Computed properties of Na2Zn2GeSn (P-6m2)

Na2Zn2GeSn was modelled from Sr2Zn2GeSn (P-6m2) by replacing Sr by Na.

How was it computed?
The DFT code relaxed the cell in PBEsol, with the DFT code's soft PAW datasets, plane waves to 420 eV, Gaussian smearing of 0.1 eV. A copy was also relaxed with the hybrid HSE06 and the machine-learned potential PET-OMat-S.

Computing times, on virtual CPUs of a shared AMD EPYC server
Method | k-points | One run
PBEsol | 10×10×4 | 30 s on 1 CPU
r2SCAN | 10×10×4 | 30 s on 1 CPU
HSE06 | 8×8×3 | 60 s on 2 CPUs
PET-OMat-S | n/a | under 1 s on 1 CPU
One run is the wall time to compute the 6-atom cell from scratch, at fixed geometry with those k-points, plus any analysis of its bands, orbitals and charges, which differs between methods.

The cell's proportions changed by 31% as it relaxed. A machine-learned potential finds that this structure, once disturbed, distorts and gains at least 43 meV per atom. PBEsol: This metal's phonons change too much with the k-mesh or smearing to give. HSE06 tends to make a metal's bands too wide and its moments too large, so a GGA is often nearer to measurement. The density of states is a broadened average over interpolated bands, and can be 20% or more from the value at the Fermi level itself.

Where are the atoms?
The crystal is hexagonal (P-6m2). Its primitive cell in POSCAR format:
Na2Zn2GeSn
1.0
4.539 0 0
-2.2695 3.9309 0
0 0 6.9457
Zn Ge Na Sn
2 1 2 1
Direct
0.3333 0.6667 0
0.6667 0.3333 0.5
0.6667 0.3333 0
0 0 0.2394
0 0 0.7606
0.3333 0.6667 0.5

What is known of its stability?
At 0 K, PBEsol finds it unstable, with imaginary vibration at the zone centre (down to 47i cm⁻¹), though HSE06 finds no imaginary vibration at the zone centre.

What does the calculation predict?
Method | Formation energy (eV/atom) | Volume per atom (Å³) | Bulk modulus (GPa) | Density of states at E_F (states/eV per atom)
PBEsol | −0.044 | 20.65 | 34 | 0.36
HSE06 | −0.062 | 21.16 | 37 | 0.19
PET-OMat-S | −0.068 | 21.15 | 36 | n/a

It has no band gap in PBEsol, and the states at the Fermi level are mainly Sn p and Ge p. It has none in HSE06 either. With 13×13×6 k-points in place of 10×10×4, PBEsol gives a density of states at E_F of 0.32 states/eV per atom.